Computed properties of La2Pd4Pt2Al (C2/m)

La2Pd4Pt2Al was derived from La2Pt6Ga (C2/m) by replacing 66.7% of the Pt by Pd in an ordered pattern, then replacing Ga by Al.

Structure relaxed by r2SCAN in the program VASP. Relaxed separately: PBEsol (VASP) and the machine-learned potential PET-OMat-S.

Computing times, on virtual CPUs of a shared Intel Xeon server
Method | k-points | One run
r2SCAN (VASP) | 6×6×5 | not given
r2SCAN (GPAW) | 6×6×5 | 25 min on 8 CPUs
PBEsol (VASP) | 6×6×5 | not given
r2SCAN+rVV10 (VASP) | 6×6×5 | not given
PET-OMat-S | n/a | under 1 s on 1 CPU
One run is the wall time to compute the 9-atom cell from scratch, at fixed geometry with those k-points, plus any analysis of its bands, orbitals and charges, which differs between methods.

The density of states is a broadened average over interpolated bands, and can be 20% or more from the value at the Fermi level itself.

The crystal is monoclinic (C2/m). Its primitive cell in POSCAR format:
La2Pd4Pt2Al
1.0
4.9383 -2.8787 -0.0086
4.9383 2.8787 -0.0086
-1.5211 0 6.0324
Al La Pt Pd
1 2 2 4
Direct
0 0 0
0.3563 0.3563 0.1661
0.6437 0.6437 0.8339
0.1238 0.1238 0.6995
0.8762 0.8762 0.3005
0.8763 0.3881 0.3161
0.1237 0.6119 0.6839
0.6119 0.1237 0.6839
0.3881 0.8763 0.3161

At 0 K, PET-OMat-S finds no imaginary vibration in a supercell of 72 atoms.

Property | Method and value
Formation energy (eV/atom) | r2SCAN gives −0.981, PBEsol gives −0.894, PET-OMat-S gives −0.924
Volume per atom (Å³) | r2SCAN gives 19.05, PBEsol gives 18.50, PET-OMat-S gives 19.40
Bulk modulus (GPa) | PET-OMat-S gives 116
Density of states at E_F (states/eV per atom) | r2SCAN gives 0.35, PBEsol gives 0.36

It has no band gap in r2SCAN.